Computed properties of Ta3NbCr2 (P4/mmm)

Ta3NbCr2 was modelled from Ta3NbMo2 (P4/mmm) by replacing Mo by Cr.

How was it computed?
We optimised the atoms and lattice with plane-wave r2SCAN in our DFT code, keeping the symmetry. For comparison we relaxed it with the hybrid HSE06 (our DFT code), PBEsol (our DFT code) and the machine-learned potential SevenNet-0.

Computing times, on virtual CPUs of a shared AMD EPYC server
Method | k-points | One run
r2SCAN (our DFT code) | 12×12×4 | 44 s on 1 CPU
PBEsol (our DFT code) | 12×12×4 | 29 s on 1 CPU
r2SCAN+rVV10 (our DFT code) | 12×12×4 | 31 s on 1 CPU
MS-PBEl (VASP) | 12×12×4 | not given
HSE06 (our DFT code) | 10×10×3 | 35 s on 4 CPUs
HISS (our DFT code) | 10×10×3 | 42 s on 4 CPUs
SevenNet-0 | n/a | under 1 s on 1 CPU
One run is the wall time to compute the 6-atom cell from scratch, at fixed geometry with those k-points, plus any analysis of its bands, orbitals and charges, which differs between methods.

The properties listed below are for a state with no moment on Cr. HSE06 tends to make a metal's bands too wide and its moments too large, so a GGA is often nearer to measurement. The density of states is a broadened average over interpolated bands, and can be 20% or more from the value at the Fermi level itself. A review of the runs doubts the highest phonon at Γ from HISS (our DFT code), as the k-mesh, or the interpolation on it, may be too coarse.

Where are the atoms?
The crystal is tetragonal (P4/mmm). Its primitive cell in POSCAR format:
Ta3NbCr2
1.0
3.1217 0 0
0 3.1217 0
0 0 9.7236
Nb Cr Ta
1 2 3
Direct
0.5 0.5 0.5
0.5 0.5 0.1612
0.5 0.5 0.8388
0 0 0
0 0 0.3116
0 0 0.6884

What does the calculation predict?
Property | r2SCAN | HSE06 | PBEsol | SevenNet-0
Formation energy (eV/atom) | 0.090 | 0.299 | 0.013 | −0.053
Volume per atom (Å³) | 15.79 | 15.79 | 15.44 | 16.19
Bulk modulus (GPa) | n/a | n/a | 217 | 209
Density of states at E_F (states/eV per atom) | 1.05 | 0.79 | 1.06 | n/a
Shear modulus (GPa) | n/a | n/a | 48 | 19
Debye temperature from elasticity (K) | n/a | n/a | 258 | 163
Highest phonon at Γ (cm⁻¹) | 277 | n/a | 268 | 174

It has no band gap in r2SCAN, and the states at the Fermi level are mainly Cr d and Ta d. It has none in HSE06 or HISS either.

What is known of its stability?
At 0 K, r2SCAN finds no imaginary vibration at the zone centre, though HSE06 finds it unstable against strain. In r2SCAN it is unstable against its elements.